Relaxed structures: Fe7PtPd6

Biaxial strain was applied to Fe7PtPd6 in the (001) plane. Positive strain is tensile. The atoms and the rest of the lattice relaxed, so that the only stress is the imposed one.

Fe7PtPd6 (P4/mmm), -0.75% biaxial strain in the (001) plane, spin-polarized, relaxed in PBEsol (VASP):
{"group": "P4/mmm", "cell": {"a": 2.652, "c": 26.138}, "sites": [["Fe", "1a", 0, 0, 0], ["Fe", "2g", 0, 0, 0.1427], ["Fe", "2g", 0, 0, 0.2854], ["Fe", "2g", 0, 0, 0.4282], ["Pd", "2h", 0.5, 0.5, 0.0713], ["Pd", "2h", 0.5, 0.5, 0.214], ["Pd", "2h", 0.5, 0.5, 0.3566], ["Pt", "1d", 0.5, 0.5, 0.5]]}

Fe7PtPd6 (P4/mmm), +0.75% biaxial strain in the (001) plane, spin-polarized, relaxed in PBEsol (VASP):
{"group": "P4/mmm", "cell": {"a": 2.692, "c": 25.734}, "sites": [["Fe", "1a", 0, 0, 0], ["Fe", "2g", 0, 0, 0.1427], ["Fe", "2g", 0, 0, 0.2854], ["Fe", "2g", 0, 0, 0.4283], ["Pd", "2h", 0.5, 0.5, 0.0714], ["Pd", "2h", 0.5, 0.5, 0.2141], ["Pd", "2h", 0.5, 0.5, 0.3566], ["Pt", "1d", 0.5, 0.5, 0.5]]}

Fe7PtPd6 (P4/mmm), +1.5% biaxial strain in the (001) plane, spin-polarized, relaxed in PBEsol (VASP):
{"group": "P4/mmm", "cell": {"a": 2.712, "c": 25.529}, "sites": [["Fe", "1a", 0, 0, 0], ["Fe", "2g", 0, 0, 0.1427], ["Fe", "2g", 0, 0, 0.2854], ["Fe", "2g", 0, 0, 0.4283], ["Pd", "2h", 0.5, 0.5, 0.0713], ["Pd", "2h", 0.5, 0.5, 0.214], ["Pd", "2h", 0.5, 0.5, 0.3565], ["Pt", "1d", 0.5, 0.5, 0.5]]}

Fe7PtPd6 (P4/mmm), +1.5% biaxial strain in the (001) plane, other dimensions held, spin-polarized, relaxed in PBEsol (VASP):
{"group": "P4/mmm", "cell": {"a": 2.712, "c": 25.933}, "sites": [["Fe", "1a", 0, 0, 0], ["Fe", "2g", 0, 0, 0.1427], ["Fe", "2g", 0, 0, 0.2855], ["Fe", "2g", 0, 0, 0.4285], ["Pd", "2h", 0.5, 0.5, 0.0714], ["Pd", "2h", 0.5, 0.5, 0.2141], ["Pd", "2h", 0.5, 0.5, 0.3567], ["Pt", "1d", 0.5, 0.5, 0.5]]}
